Relaxed structures: MgF2

Films of MgF2 were cut with (001), (100), (110) or (101) faces. Each has the bulk's composition, and bare surfaces. The in-plane lattice was held at the bulk's, and all atoms relaxed.

The (001) surface of MgF2 (P42/mnm), 13.8 Å film, relaxed in HSE06 (our DFT code):
27
Lattice="4.6412 0 0 0 4.6412 0 0 0 25.2496" pbc="T T F"
F 1.313 1.313 6.484
F 3.329 3.329 6.484
Mg 0 0 6.737
Mg 2.321 2.321 7.906
F 3.706 0.935 8.101
F 0.935 3.706 8.101
F 1.407 1.407 9.539
F 3.234 3.234 9.539
Mg 0 0 9.627
F 3.726 0.915 11.112
Mg 2.321 2.321 11.072
F 0.915 3.726 11.112
Mg 0 0 12.625
F 1.41 1.41 12.625
F 3.231 3.231 12.625
F 3.726 0.915 14.138
F 0.915 3.726 14.138
Mg 2.321 2.321 14.178
Mg 0 0 15.623
F 1.407 1.407 15.71
F 3.234 3.234 15.71
F 3.706 0.935 17.148
F 0.935 3.706 17.148
Mg 2.321 2.321 17.344
Mg 0 0 18.512
F 1.313 1.313 18.765
F 3.329 3.329 18.765

The (001) surface of MgF2 (P42/mnm), 13.8 Å film, relaxed in PBEsol (our DFT code):
27
Lattice="4.6389 0 0 0 4.6389 0 0 0 25.2496" pbc="T T F"
F 1.317 1.317 6.466
F 3.322 3.322 6.466
Mg 0 0 6.719
Mg 2.319 2.319 7.897
F 3.704 0.934 8.094
F 0.934 3.704 8.094
F 1.407 1.407 9.529
F 3.232 3.232 9.529
Mg 0 0 9.619
F 3.724 0.915 11.108
Mg 2.319 2.319 11.068
F 0.915 3.724 11.108
Mg 0 0 12.625
F 1.409 1.409 12.625
F 3.23 3.23 12.625
F 3.724 0.915 14.141
F 0.915 3.724 14.141
Mg 2.319 2.319 14.182
Mg 0 0 15.631
F 1.407 1.407 15.72
F 3.232 3.232 15.72
F 3.704 0.934 17.156
F 0.934 3.704 17.156
Mg 2.319 2.319 17.352
Mg 0 0 18.53
F 1.317 1.317 18.784
F 3.322 3.322 18.784

The (001) surface of MgF2 (P42/mnm), 13.8 Å film, relaxed in r2SCAN (our DFT code):
27
Lattice="4.622 0 0 0 4.622 0 0 0 25.2496" pbc="T T F"
F 1.314 1.314 6.501
F 3.308 3.308 6.501
Mg 0 0 6.745
Mg 2.311 2.311 7.925
F 3.691 0.931 8.116
F 0.931 3.691 8.116
F 1.4 1.4 9.547
F 3.222 3.222 9.547
Mg 0 0 9.633
F 3.709 0.913 11.116
Mg 2.311 2.311 11.077
F 0.913 3.709 11.116
Mg 0 0 12.625
F 1.402 1.402 12.625
F 3.22 3.22 12.625
F 3.709 0.913 14.134
F 0.913 3.709 14.134
Mg 2.311 2.311 14.173
Mg 0 0 15.616
F 1.4 1.4 15.703
F 3.222 3.222 15.703
F 3.691 0.931 17.134
F 0.931 3.691 17.134
Mg 2.311 2.311 17.324
Mg 0 0 18.504
F 1.314 1.314 18.749
F 3.308 3.308 18.749

The (001) surface of MgF2 (P42/mnm), 13.8 Å film, relaxed in r2SCAN+D4 (our DFT code):
27
Lattice="4.6111 0 0 0 4.6111 0 0 0 25.2496" pbc="T T F"
F 1.312 1.312 6.506
F 3.299 3.299 6.506
Mg 0 0 6.75
Mg 2.306 2.306 7.933
F 3.682 0.929 8.122
F 0.929 3.682 8.122
Mg 0 0 9.638
F 1.397 1.397 9.552
F 3.215 3.215 9.552
F 3.699 0.912 11.118
Mg 2.306 2.306 11.08
F 0.912 3.699 11.118
Mg 0 0 12.625
F 1.398 1.398 12.625
F 3.213 3.213 12.625
F 3.699 0.912 14.131
F 0.912 3.699 14.131
Mg 2.306 2.306 14.17
Mg 0 0 15.612
F 1.397 1.397 15.698
F 3.215 3.215 15.698
F 3.682 0.929 17.127
F 0.929 3.682 17.127
Mg 2.306 2.306 17.317
Mg 0 0 18.499
F 1.312 1.312 18.744
F 3.299 3.299 18.744

The (001) surface of MgF2 (P42/mnm), 13.8 Å film, relaxed in LDA (SIESTA):
27
Lattice="4.5741 0 0 0 4.5741 0 0 0 25.2496" pbc="T T F"
F 1.314 1.314 6.471
F 3.26 3.26 6.471
Mg 0 0 6.714
Mg 2.287 2.287 7.918
F 3.657 0.917 8.109
F 0.917 3.657 8.109
F 1.391 1.391 9.532
F 3.183 3.183 9.532
Mg 0 0 9.623
F 3.674 0.9 11.113
Mg 2.287 2.287 11.072
F 0.9 3.674 11.113
Mg 0 0 12.625
F 1.392 1.392 12.625
F 3.182 3.182 12.625
F 3.674 0.9 14.137
F 0.9 3.674 14.137
Mg 2.287 2.287 14.178
Mg 0 0 15.627
F 1.391 1.391 15.718
F 3.183 3.183 15.718
F 3.657 0.917 17.141
F 0.917 3.657 17.141
Mg 2.287 2.287 17.332
Mg 0 0 18.535
F 1.314 1.314 18.779
F 3.26 3.26 18.779

The (100) surface of MgF2 (P42/mnm), 13.9 Å film, relaxed in HSE06 (our DFT code):
18
Lattice="4.6412 0 0 0 3.0545 0 0 0 26.4212" pbc="T T F"
F 1.647 0 6.425
Mg 2.22 1.527 7.397
F 3.297 0 8.254
F 0.908 1.527 8.844
Mg 4.606 0 9.728
F 3.679 1.527 10.626
F 1.362 0 11.149
Mg 2.284 1.527 12.05
F 3.205 0 12.953
F 0.884 1.527 13.468
Mg 4.604 0 14.372
F 3.682 1.527 15.272
F 1.358 0 15.795
Mg 2.285 1.527 16.693
F 3.229 0 17.577
F 0.976 1.527 18.167
Mg 4.541 0 19.024
F 3.967 1.527 19.996

The (100) surface of MgF2 (P42/mnm), 13.9 Å film, relaxed in PBEsol (our DFT code):
18
Lattice="4.6389 0 0 0 3.0624 0 0 0 26.4212" pbc="T T F"
F 1.634 0 6.424
Mg 2.222 1.531 7.397
F 3.301 0 8.248
F 0.914 1.531 8.852
Mg 4.604 0 9.73
F 3.673 1.531 10.623
F 1.357 0 11.154
Mg 2.283 1.531 12.05
F 3.207 0 12.95
F 0.888 1.531 13.471
Mg 4.602 0 14.371
F 3.676 1.531 15.267
F 1.353 0 15.799
Mg 2.285 1.531 16.691
F 3.233 0 17.569
F 0.981 1.531 18.174
Mg 4.542 0 19.025
F 3.953 1.531 19.997

The (100) surface of MgF2 (P42/mnm), 13.9 Å film, relaxed in r2SCAN (our DFT code):
18
Lattice="4.622 0 0 0 3.0461 0 0 0 26.4212" pbc="T T F"
F 1.607 0 6.458
Mg 2.216 1.523 7.417
F 3.296 0 8.26
F 0.921 1.523 8.873
Mg 4.59 0 9.741
F 3.653 1.523 10.626
F 1.346 0 11.165
Mg 2.276 1.523 12.054
F 3.204 0 12.947
F 0.893 1.523 13.474
Mg 4.587 0 14.367
F 3.657 1.523 15.256
F 1.342 0 15.795
Mg 2.279 1.523 16.68
F 3.232 0 17.548
F 0.985 1.523 18.162
Mg 4.527 0 19.004
F 3.918 1.523 19.964

The (100) surface of MgF2 (P42/mnm), 13.9 Å film, relaxed in r2SCAN+D4 (our DFT code):
18
Lattice="4.6111 0 0 0 3.0406 0 0 0 26.4212" pbc="T T F"
F 1.595 0 6.469
Mg 2.212 1.52 7.426
F 3.294 0 8.263
F 0.925 1.52 8.886
Mg 4.58 0 9.748
F 3.64 1.52 10.628
F 1.339 0 11.173
Mg 2.271 1.52 12.057
F 3.201 0 12.945
F 0.895 1.52 13.476
Mg 4.576 0 14.365
F 3.644 1.52 15.248
F 1.335 0 15.793
Mg 2.274 1.52 16.674
F 3.231 0 17.535
F 0.988 1.52 18.158
Mg 4.517 0 18.995
F 3.9 1.52 19.952

The (100) surface of MgF2 (P42/mnm), 13.9 Å film, relaxed in LDA (SIESTA):
18
Lattice="4.5741 0 0 0 3.0559 0 0 0 26.4212" pbc="T T F"
F 1.52 0 6.578
Mg 2.206 1.528 7.484
F 3.311 0 8.257
F 0.96 1.528 8.984
Mg 4.545 0 9.78
F 3.573 1.528 10.601
F 1.29 0 11.242
Mg 2.253 1.528 12.067
F 3.213 0 12.899
F 0.926 1.528 13.522
Mg 4.54 0 14.354
F 3.577 1.528 15.179
F 1.286 0 15.82
Mg 2.258 1.528 16.641
F 3.247 0 17.437
F 1.024 1.528 18.165
Mg 4.493 0 18.937
F 3.807 1.528 19.843

The (110) surface of MgF2 (P42/mnm), 13.1 Å film, relaxed in HSE06 (our DFT code):
24
Lattice="6.5636 0 0 0 3.0545 0 0 0 25.4201" pbc="T T F"
F 0 0 6.459
Mg 0 1.527 7.577
F 2.053 1.527 7.688
F 4.51 1.527 7.688
Mg 3.282 0 7.925
F 0 0 9.01
F 3.282 0 9.85
Mg 0 0 10.972
F 1.298 1.527 11.05
F 5.266 1.527 11.05
Mg 3.282 1.527 11.167
F 3.282 0 12.428
F 0 0 12.992
Mg 0 1.527 14.253
Mg 3.282 0 14.448
F 1.984 1.527 14.37
F 4.58 1.527 14.37
F 0 0 15.57
F 3.282 0 16.41
Mg 0 0 17.495
F 1.228 1.527 17.732
F 5.335 1.527 17.732
Mg 3.282 1.527 17.843
F 3.282 0 18.961

The (110) surface of MgF2 (P42/mnm), 13.1 Å film, relaxed in r2SCAN (our DFT code):
24
Lattice="6.5365 0 0 0 3.0461 0 0 0 25.4201" pbc="T T F"
F 0 0 6.477
Mg 0 1.523 7.604
F 2.038 1.523 7.715
F 4.499 1.523 7.715
Mg 3.268 0 7.941
F 0 0 9.026
F 3.268 0 9.86
Mg 0 0 10.981
F 1.295 1.523 11.056
F 5.242 1.523 11.056
Mg 3.268 1.523 11.172
F 3.268 0 12.434
F 0 0 12.986
Mg 0 1.523 14.249
Mg 3.268 0 14.439
F 1.973 1.523 14.364
F 4.563 1.523 14.364
F 0 0 15.56
F 3.268 0 16.395
Mg 0 0 17.48
F 1.231 1.523 17.705
F 5.306 1.523 17.705
Mg 3.268 1.523 17.817
F 3.268 0 18.944

The (110) surface of MgF2 (P42/mnm), 13.1 Å film, relaxed in r2SCAN+D4 (our DFT code):
24
Lattice="6.5211 0 0 0 3.0406 0 0 0 25.4201" pbc="T T F"
F 0 0 6.484
Mg 0 1.52 7.613
F 2.031 1.52 7.727
F 4.49 1.52 7.727
Mg 3.261 0 7.952
F 0 0 9.031
F 3.261 0 9.868
Mg 0 0 10.983
F 1.292 1.52 11.059
F 5.229 1.52 11.059
Mg 3.261 1.52 11.177
F 3.261 0 12.437
F 0 0 12.983
Mg 0 1.52 14.243
Mg 3.261 0 14.437
F 1.968 1.52 14.361
F 4.553 1.52 14.361
F 0 0 15.552
F 3.261 0 16.389
Mg 0 0 17.468
F 1.229 1.52 17.693
F 5.292 1.52 17.693
Mg 3.261 1.52 17.807
F 3.261 0 18.936

The (110) surface of MgF2 (P42/mnm), 13.1 Å film, relaxed in LDA (SIESTA):
24
Lattice="6.4687 0 0 0 3.0559 0 0 0 25.4201" pbc="T T F"
F 0 0 6.533
Mg 0 1.528 7.655
F 2.015 1.528 7.778
F 4.453 1.528 7.778
Mg 3.234 0 7.989
F 0 0 9.045
F 3.234 0 9.91
Mg 0 0 10.987
F 1.275 1.528 11.066
F 5.193 1.528 11.066
Mg 3.234 1.528 11.202
F 3.234 0 12.447
F 0 0 12.973
Mg 0 1.528 14.219
Mg 3.234 0 14.433
F 1.959 1.528 14.354
F 4.51 1.528 14.354
F 0 0 15.51
F 3.234 0 16.376
Mg 0 0 17.431
F 1.219 1.528 17.642
F 5.25 1.528 17.642
Mg 3.234 1.528 17.765
F 3.234 0 18.887

The (101) surface of MgF2 (P42/mnm), 12.8 Å film, relaxed in HSE06 (our DFT code):
30
Lattice="4.6412 0 0 0 5.5561 0 0 0 24.7736" pbc="T T F"
F 3.685 0.107 6.558
F 3.277 2.885 6.558
Mg 4.498 1.63 7.332
Mg 2.463 4.408 7.332
F 1.401 0.497 7.996
F 0.919 3.275 7.996
F 3.729 1.771 9.126
F 3.232 4.549 9.126
Mg 2.294 0.602 9.831
Mg 0.026 3.38 9.831
F 1.424 2.216 10.597
F 0.897 4.994 10.597
F 3.204 0.659 11.627
F 3.758 3.437 11.627
Mg 2.321 2.281 12.387
Mg 0 5.059 12.387
F 0.883 1.125 13.147
F 1.437 3.903 13.147
F 3.217 2.346 14.177
F 3.745 5.125 14.177
Mg 4.615 1.183 14.942
Mg 2.347 3.961 14.942
F 1.409 0.014 15.647
F 0.912 2.792 15.647
F 3.722 1.287 16.777
F 3.24 4.066 16.777
Mg 2.178 0.154 17.441
Mg 0.143 2.932 17.441
F 1.364 1.678 18.216
F 0.956 4.456 18.216

The (101) surface of MgF2 (P42/mnm), 12.8 Å film, relaxed in PBEsol (our DFT code):
30
Lattice="4.6389 0 0 0 5.5585 0 0 0 24.7736" pbc="T T F"
F 3.695 0.092 6.544
F 3.264 2.871 6.544
Mg 4.498 1.625 7.324
Mg 2.461 4.405 7.324
F 1.405 0.494 7.988
F 0.914 3.274 7.988
F 3.73 1.767 9.124
F 3.228 4.546 9.124
Mg 2.293 0.601 9.827
Mg 0.026 3.381 9.827
F 1.423 2.217 10.595
F 0.896 4.997 10.595
F 3.202 0.658 11.625
F 3.756 3.437 11.625
Mg 2.319 2.282 12.387
Mg 0 5.062 12.387
F 0.883 1.127 13.149
F 1.436 3.906 13.149
F 3.216 2.347 14.179
F 3.743 5.127 14.179
Mg 4.612 1.184 14.947
Mg 2.346 3.963 14.947
F 1.411 0.018 15.65
F 0.909 2.798 15.65
F 3.725 1.291 16.786
F 3.234 4.07 16.786
Mg 2.178 0.16 17.449
Mg 0.141 2.939 17.449
F 1.375 1.693 18.23
F 0.944 4.473 18.23

The (101) surface of MgF2 (P42/mnm), 12.8 Å film, relaxed in r2SCAN (our DFT code):
30
Lattice="4.622 0 0 0 5.5355 0 0 0 24.7736" pbc="T T F"
F 3.692 0.083 6.579
F 3.241 2.851 6.579
Mg 4.488 1.62 7.347
Mg 2.445 4.388 7.347
F 1.405 0.5 8.009
F 0.906 3.268 8.009
F 3.721 1.752 9.141
F 3.212 4.52 9.141
Mg 2.287 0.597 9.84
Mg 0.024 3.365 9.84
F 1.42 2.212 10.6
F 0.891 4.979 10.6
F 3.19 0.651 11.632
F 3.743 3.419 11.632
Mg 2.311 2.273 12.387
Mg 0 5.041 12.387
F 0.879 1.127 13.141
F 1.432 3.895 13.141
F 3.202 2.334 14.174
F 3.731 5.102 14.174
Mg 4.598 1.181 14.933
Mg 2.335 3.948 14.933
F 1.41 0.026 15.632
F 0.901 2.793 15.632
F 3.716 1.278 16.765
F 3.217 4.046 16.765
Mg 2.177 0.158 17.427
Mg 0.134 2.926 17.427
F 1.381 1.695 18.195
F 0.93 4.462 18.195

The (101) surface of MgF2 (P42/mnm), 12.8 Å film, relaxed in r2SCAN+D4 (our DFT code):
30
Lattice="4.6111 0 0 0 5.5234 0 0 0 24.7736" pbc="T T F"
F 3.69 0.075 6.584
F 3.227 2.837 6.584
Mg 4.479 1.614 7.353
Mg 2.438 4.376 7.353
F 1.405 0.499 8.014
F 0.9 3.261 8.014
F 3.715 1.744 9.147
F 3.202 4.505 9.147
Mg 2.282 0.594 9.845
Mg 0.024 3.356 9.845
F 1.419 2.208 10.602
F 0.887 4.969 10.602
F 3.181 0.647 11.635
F 3.736 3.409 11.635
Mg 2.306 2.268 12.387
Mg 0 5.03 12.387
F 0.876 1.127 13.139
F 1.43 3.889 13.139
F 3.192 2.328 14.172
F 3.724 5.09 14.172
Mg 4.587 1.18 14.929
Mg 2.329 3.941 14.929
F 1.409 0.03 15.627
F 0.897 2.792 15.627
F 3.711 1.275 16.759
F 3.206 4.036 16.759
Mg 2.173 0.16 17.421
Mg 0.133 2.922 17.421
F 1.385 1.699 18.189
F 0.921 4.46 18.189

The (101) surface of MgF2 (P42/mnm), 12.8 Å film, relaxed in LDA (SIESTA):
30
Lattice="4.5741 0 0 0 5.5009 0 0 0 24.7736" pbc="T T F"
F 3.132 2.69 6.606
F 3.729 5.44 6.606
Mg 4.445 1.522 7.361
Mg 2.416 4.272 7.361
F 1.442 0.451 8.001
F 0.845 3.201 8.001
F 3.735 1.653 9.178
F 3.126 4.404 9.178
Mg 2.263 0.553 9.848
Mg 0.024 3.303 9.848
F 1.456 2.201 10.583
F 0.831 4.951 10.583
F 3.109 0.604 11.656
F 3.752 3.354 11.656
Mg 2.287 2.259 12.387
Mg 0 5.009 12.387
F 0.822 1.163 13.117
F 1.465 3.913 13.117
F 3.118 2.317 14.191
F 3.743 5.067 14.191
Mg 4.55 1.214 14.925
Mg 2.311 3.964 14.925
F 1.448 0.114 15.596
F 0.839 2.864 15.596
F 3.729 1.316 16.772
F 3.132 4.066 16.772
Mg 2.158 0.245 17.412
Mg 0.129 2.996 17.412
F 1.442 1.827 18.168
F 0.845 4.578 18.168
